Magnetic moments of Tm6CoSi2S14 (P3)

The starting structure is that of La6FeSi2S14 (P3), with La replaced by Tm, and Fe replaced by Co.

Method
VASP relaxed the atoms and the lattice in PBE, with PBE PAW potentials (Si, S, Co, Tm_3), a 520 eV cutoff, Gaussian smearing of 0.05 eV and 3×3×4 k-points along the computed cell's own vectors. The spins are collinear and spin–orbit coupling is left out, so no moment has an orbital part. An atom's moment is the part within a sphere round it, so the atoms' moments needn't add up to the cell's. In a test, such moments on V to Ni lay typically 0.2 to 0.4 μB from measured ordered moments.

Computing times, on virtual CPUs of a shared server
Method | k-points | Work | Runs | Total CPU time
PBE (VASP) | 3×3×4 | 1 cell of 23 atoms, relaxed | 5 | 2.3 h
A total includes any relaxation, mostly from another method's geometry, and further runs for band edges, spin states, other properties or references, whose cells and meshes can differ.

The 4f electrons of Tm are frozen in the core, as in Tm³⁺, so no computed moment includes theirs. By Hund's rules the free ion has 7 μB, from spin and orbit together, and a crystal's field can lower that. The PBE formation energy is against the pure elements, each relaxed by the same method. It includes the fitted corrections of Wang et al. (2021) that the Materials Project uses: −0.503 eV for each S. In a test on known compounds, such values lay typically 0.05 eV per atom from measured enthalpies, and over 0.18 in one case of ten. It doesn't show whether the crystal is stable against other compounds.

Results
Property | Method and value
Net spin moment of the 23-atom cell, without the 4f electrons of Tm | PBE gives 1.00 μB
Formation energy | PBE gives −1.823 eV/atom
Volume | PBE gives 20.10 Å³ per atom

In PBE the state given has parallel spins, and no gap or one of under 0.1 eV. Its spins started with sizes of 4 μB on Co. The crystal was relaxed from a start with parallel spins. No other order was tried, so the true one is left open. The relaxation kept the symmetry of the atoms and their starting spins. Any distortions of under 0.02 Å were then averaged out.

Structure
The crystal is trigonal, P3 (No. 143), with a = 9.544 Å, c = 5.860 Å. These and the sites are of the conventional cell, and the computed one has 23 atoms.

Element | Site | Position | Spin moment in PBE, without the 4f electrons of Tm (μB)
Si | 1c | 2/3, 1/3, 0.8451 | 0.00
Si | 1a | 0, 0, 0.3562 | 0.00
S | 1c | 2/3, 1/3, 0.4815 | 0.00
S | 1a | 0, 0, 0.9916 | 0.00
S | 3d | 0.0971, 0.5675, 0.6820 | 0.00
S | 3d | 0.1878, 0.4217, 0.2143 | 0.00
S | 3d | 0.4317, 0.1910, 0.9931 | 0.00
S | 3d | 0.2348, 0.1402, 0.5051 | 0.00
Co | 1b | 1/3, 2/3, 0.4397 | 0.89
Tm | 3d | 0.5490, 0.0260, 0.2685 | 0.00
Tm | 3d | 0.1207, 0.3097, 0.7709 | 0.01